Computed properties of In4AlAsSb4 (R3m)

In4AlAsSb4 was derived from In4GaAsSb4 (R3m; itself made from InSb by substitution) by replacing Ga by Al.

Method
The geometry is from PBE (VASP, 520 eV cutoff) under symmetry constraints. Values from the machine-learned potential PET-OMAD-S follow a separate relaxation.

Computing times, on virtual CPUs of a shared server
Method | k-points | Work | Runs | Total CPU time
PBE (VASP) | 8×8×8 | 3 cells of 10 atoms, relaxed | 14 | 3 h
TPSS (VASP) | 8×8×8 | 3 cells of 10 atoms, fixed geometry | 12 | 9.6 h
PET-OMAD-S | n/a | 3 cells of 10 atoms, relaxed, some with phonons and elastic constants | 200 | 2 min
This crystal was computed as one of a series. A total includes any relaxation, mostly from another method's geometry, and further runs for band edges, spin states, other properties or references, whose cells and meshes can differ.

Structure
The crystal is trigonal (R3m). Its primitive cell in extended XYZ format, in Å:
10
Lattice="-4.5713 0 0 -2.2856 3.9588 0 2.2856 -1.3196 -18.6723" pbc="T T T"
Al 0 0 -11.21
As -2.286 1.32 -0.926
In 0 0 -0.129
In -2.286 1.32 -14.902
In -4.571 2.639 -7.487
In -2.286 1.32 -3.606
Sb -4.571 2.639 -15.925
Sb -2.286 1.32 -12.026
Sb 0 0 -8.514
Sb -4.571 2.639 -4.633

Al has 4 Sb at 2.70 to 2.76 Å.

Stability
At 0 K, PET-OMAD-S finds no imaginary vibration in a supercell of 40 atoms.

Properties
Method | Formation energy (eV/atom) | Volume per atom (Å³) | Bulk modulus (GPa)
PBE | −0.137 | 33.79 | n/a
PET-OMAD-S | −0.092 | 32.16 | 47

It has no band gap in PBE.